Relaxed structures from a DFT study of 2H-MoSe2 (P63/mmc) with P on 1.56% of the Se sites (5.0×10²⁰ cm⁻³); bulk layered crystal, periodic array of neutral dopants, at the undoped r2SCAN+rVV10 lattice

They can include metastable forms, forms that only their symmetry keeps from distorting, and reference structures, such as a clean host or a free molecule. Many lattices were held, and may come from another functional.

A doped cell (32 Mo, 1 P and 63 Se atoms, net moment 0.1 μB), relaxed in r2SCAN+rVV10 on the undoped crystal's lattice:
96
Lattice="0 0 -13.0926 6.6107 -11.45 0 -13.2214 0 0" pbc="T T T"
Se -4.958 -10.496 -11.468
Se -1.654 -10.495 -11.47
Se 1.654 -10.495 -11.47
Se 4.958 -10.496 -11.468
Se -6.611 -7.633 -11.468
Se -3.307 -7.634 -11.468
Se 0 -7.634 -11.47
Se 3.307 -7.634 -11.468
Se -8.263 -4.773 -11.47
Se -4.958 -4.773 -11.47
Se -1.653 -4.771 -11.47
Se 1.653 -4.771 -11.47
Se -9.918 -1.907 -11.47
Se -6.611 -1.908 -11.471
Se -3.304 -1.907 -11.47
Se 0 -1.906 -11.468
Mo -6.611 -9.542 -9.808
Mo -3.307 -9.543 -9.806
Mo 0 -9.542 -9.81
Mo 3.307 -9.543 -9.806
Mo -8.262 -6.68 -9.806
Mo -4.96 -6.68 -9.806
Mo -1.653 -6.679 -9.809
Mo 1.653 -6.679 -9.809
Mo -9.915 -3.816 -9.81
Mo -6.611 -3.817 -9.81
Mo -3.306 -3.816 -9.81
Mo 0 -3.816 -9.809
Mo -11.569 -0.952 -9.806
Mo -8.263 -0.954 -9.81
Mo -4.958 -0.954 -9.81
Mo -1.653 -0.952 -9.806
Se 0 -7.634 -8.151
Se -1.653 -4.77 -8.151
Se 1.653 -4.77 -8.151
Se -6.611 -1.908 -8.151
Se -4.963 -10.493 -8.144
Se -1.652 -10.497 -8.15
Se 1.652 -10.497 -8.15
Se 4.963 -10.493 -8.144
Se -6.611 -7.639 -8.144
Se -3.305 -7.633 -8.149
Se 3.305 -7.633 -8.149
Se -8.263 -4.77 -8.15
Se -4.959 -4.77 -8.15
Se -9.915 -1.908 -8.15
Se -3.306 -1.908 -8.15
Se 0 -1.908 -8.149
Se -3.323 -9.541 -4.94
Se 0 -9.54 -4.944
Se 3.323 -9.541 -4.94
Se -8.255 -6.695 -4.94
Se -4.966 -6.695 -4.94
Se -1.65 -6.678 -4.948
Se 1.65 -6.678 -4.948
Se -9.917 -3.817 -4.944
Se -6.611 -3.821 -4.942
Se -3.304 -3.817 -4.944
Se 0 -3.819 -4.948
Se -8.267 -0.952 -4.942
Se -4.954 -0.952 -4.942
Se -11.578 -0.939 -4.94
Se -1.643 -0.939 -4.94
P -6.611 -9.542 -4.797
Mo -4.982 -10.482 -3.277
Mo -1.655 -10.493 -3.286
Mo 1.655 -10.493 -3.286
Mo 4.982 -10.482 -3.277
Mo -6.611 -7.661 -3.277
Mo -3.298 -7.629 -3.289
Mo 0 -7.63 -3.288
Mo 3.298 -7.629 -3.289
Mo -8.265 -4.774 -3.286
Mo -4.956 -4.774 -3.286
Mo -1.65 -4.772 -3.288
Mo 1.65 -4.772 -3.288
Mo -9.92 -1.908 -3.286
Mo -6.611 -1.908 -3.286
Mo -3.302 -1.908 -3.286
Mo 0 -1.917 -3.289
Se -6.611 -9.542 -1.584
Se -3.303 -9.532 -1.626
Se 0 -9.539 -1.63
Se 3.303 -9.532 -1.626
Se -8.272 -6.682 -1.626
Se -4.949 -6.682 -1.626
Se -1.65 -6.678 -1.627
Se 1.65 -6.678 -1.627
Se -9.919 -3.818 -1.63
Se -6.611 -3.82 -1.629
Se -3.303 -3.818 -1.63
Se 0 -3.82 -1.627
Se -11.576 -0.961 -1.626
Se -8.266 -0.953 -1.629
Se -4.955 -0.953 -1.629
Se -1.646 -0.961 -1.626
